Relaxed structures: Sr2MgPd4Sb3

Biaxial strain was applied to Sr2MgPd4Sb3 in the (100) plane. Positive strain is tensile. Indices refer to the conventional cell of the ordered crystal (P-4m2). The atoms and the rest of the lattice relaxed, so that the only stress is the imposed one.

Sr2MgPd4Sb3 (P-4m2), relaxed in PBEsol (VASP):
{"group": "P-4m2", "cell": {"a": 4.557, "c": 10.714}, "sites": [["Mg", "1a", 0, 0, 0], ["Pd", "1c", 0.5, 0.5, 0.5], ["Pd", "1d", 0, 0, 0.5], ["Pd", "2g", 0, 0.5, 0.8722], ["Sb", "1b", 0.5, 0.5, 0], ["Sb", "2g", 0, 0.5, 0.6292], ["Sr", "2g", 0, 0.5, 0.2599]]}

Sr2MgPd4Sb3 (P-4m2), +1.2% biaxial strain in the (100) plane, relaxed in r2SCAN (VASP):
{"group": "Pmm2", "cell": {"a": 4.549, "b": 4.647, "c": 10.948}, "sites": [["Mg", "1a", 0, 0, 0.999], ["Pd", "1a", 0, 0, 0.502], ["Pd", "1b", 0, 0.5, 0.8715], ["Pd", "1c", 0.5, 0, 0.1283], ["Pd", "1d", 0.5, 0.5, 0.4982], ["Sb", "1b", 0, 0.5, 0.6295], ["Sb", "1c", 0.5, 0, 0.3707], ["Sb", "1d", 0.5, 0.5, 0.0013], ["Sr", "1b", 0, 0.5, 0.2605], ["Sr", "1c", 0.5, 0, 0.7389]]}

Sr2MgPd4Sb3 (P-4m2), +1.2% biaxial strain in the (100) plane, relaxed in PBEsol (VASP):
{"group": "Pmm2", "cell": {"a": 4.511, "b": 4.612, "c": 10.843}, "sites": [["Mg", "1a", 0, 0, 0.9987], ["Pd", "1a", 0, 0, 0.5021], ["Pd", "1b", 0, 0.5, 0.8709], ["Pd", "1c", 0.5, 0, 0.1291], ["Pd", "1d", 0.5, 0.5, 0.498], ["Sb", "1b", 0, 0.5, 0.6292], ["Sb", "1c", 0.5, 0, 0.3711], ["Sb", "1d", 0.5, 0.5, 0.0016], ["Sr", "1b", 0, 0.5, 0.26], ["Sr", "1c", 0.5, 0, 0.7393]]}

Sr2MgPd4Sb3 (P-4m2), +2.4% biaxial strain in the (100) plane, relaxed in r2SCAN (VASP):
{"group": "Pmm2", "cell": {"a": 4.504, "b": 4.702, "c": 11.078}, "sites": [["Mg", "1a", 0, 0, 0.9983], ["Pd", "1a", 0, 0, 0.5036], ["Pd", "1b", 0, 0.5, 0.8703], ["Pd", "1c", 0.5, 0, 0.1295], ["Pd", "1d", 0.5, 0.5, 0.4965], ["Sb", "1b", 0, 0.5, 0.6296], ["Sb", "1c", 0.5, 0, 0.3711], ["Sb", "1d", 0.5, 0.5, 0.0026], ["Sr", "1b", 0, 0.5, 0.2605], ["Sr", "1c", 0.5, 0, 0.738]]}

Sr2MgPd4Sb3 (P-4m2), +2.4% biaxial strain in the (100) plane, relaxed in PBEsol (VASP):
{"group": "Pmm2", "cell": {"a": 4.465, "b": 4.667, "c": 10.972}, "sites": [["Mg", "1a", 0, 0, 0.9976], ["Pd", "1a", 0, 0, 0.5041], ["Pd", "1b", 0, 0.5, 0.8696], ["Pd", "1c", 0.5, 0, 0.1304], ["Pd", "1d", 0.5, 0.5, 0.4962], ["Sb", "1b", 0, 0.5, 0.6292], ["Sb", "1c", 0.5, 0, 0.3715], ["Sb", "1d", 0.5, 0.5, 0.003], ["Sr", "1b", 0, 0.5, 0.26], ["Sr", "1c", 0.5, 0, 0.7384]]}

Sr2MgPd4Sb3 (P-4m2), +3.6% biaxial strain in the (100) plane, relaxed in r2SCAN (VASP):
{"group": "Pmm2", "cell": {"a": 4.458, "b": 4.758, "c": 11.208}, "sites": [["Mg", "1a", 0, 0, 0.9976], ["Pd", "1a", 0, 0, 0.5051], ["Pd", "1b", 0, 0.5, 0.8691], ["Pd", "1c", 0.5, 0, 0.1308], ["Pd", "1d", 0.5, 0.5, 0.4949], ["Sb", "1b", 0, 0.5, 0.6297], ["Sb", "1c", 0.5, 0, 0.3715], ["Sb", "1d", 0.5, 0.5, 0.0038], ["Sr", "1b", 0, 0.5, 0.2604], ["Sr", "1c", 0.5, 0, 0.737]]}

Sr2MgPd4Sb3 (P-4m2), +3.6% biaxial strain in the (100) plane, relaxed in PBEsol (VASP):
{"group": "Pmm2", "cell": {"a": 4.417, "b": 4.721, "c": 11.1}, "sites": [["Mg", "1a", 0, 0, 0.9968], ["Pd", "1a", 0, 0, 0.5059], ["Pd", "1b", 0, 0.5, 0.8684], ["Pd", "1c", 0.5, 0, 0.1318], ["Pd", "1d", 0.5, 0.5, 0.4943], ["Sb", "1b", 0, 0.5, 0.6294], ["Sb", "1c", 0.5, 0, 0.3719], ["Sb", "1d", 0.5, 0.5, 0.0043], ["Sr", "1b", 0, 0.5, 0.2599], ["Sr", "1c", 0.5, 0, 0.7374]]}

Sr2MgPd4Sb3 (P-4m2), +3.6% biaxial strain in the (100) plane, other dimensions held, relaxed in r2SCAN (VASP):
{"group": "Pmm2", "cell": {"a": 4.592, "b": 4.758, "c": 11.208}, "sites": [["Mg", "1a", 0, 0, 0.9989], ["Pd", "1a", 0, 0, 0.5026], ["Pd", "1b", 0, 0.5, 0.8708], ["Pd", "1c", 0.5, 0, 0.1292], ["Pd", "1d", 0.5, 0.5, 0.4976], ["Sb", "1b", 0, 0.5, 0.6282], ["Sb", "1c", 0.5, 0, 0.3724], ["Sb", "1d", 0.5, 0.5, 0.0018], ["Sr", "1b", 0, 0.5, 0.2632], ["Sr", "1c", 0.5, 0, 0.7353]]}

Sr2MgPd4Sb3 (P-4m2), +3.6% biaxial strain in the (100) plane, other dimensions held, relaxed in PBEsol (VASP):
{"group": "Pmm2", "cell": {"a": 4.557, "b": 4.721, "c": 11.1}, "sites": [["Mg", "1a", 0, 0, 0.9986], ["Pd", "1a", 0, 0, 0.5029], ["Pd", "1b", 0, 0.5, 0.8699], ["Pd", "1c", 0.5, 0, 0.1303], ["Pd", "1d", 0.5, 0.5, 0.4974], ["Sb", "1b", 0, 0.5, 0.6276], ["Sb", "1c", 0.5, 0, 0.373], ["Sb", "1d", 0.5, 0.5, 0.002], ["Sr", "1b", 0, 0.5, 0.2628], ["Sr", "1c", 0.5, 0, 0.7356]]}
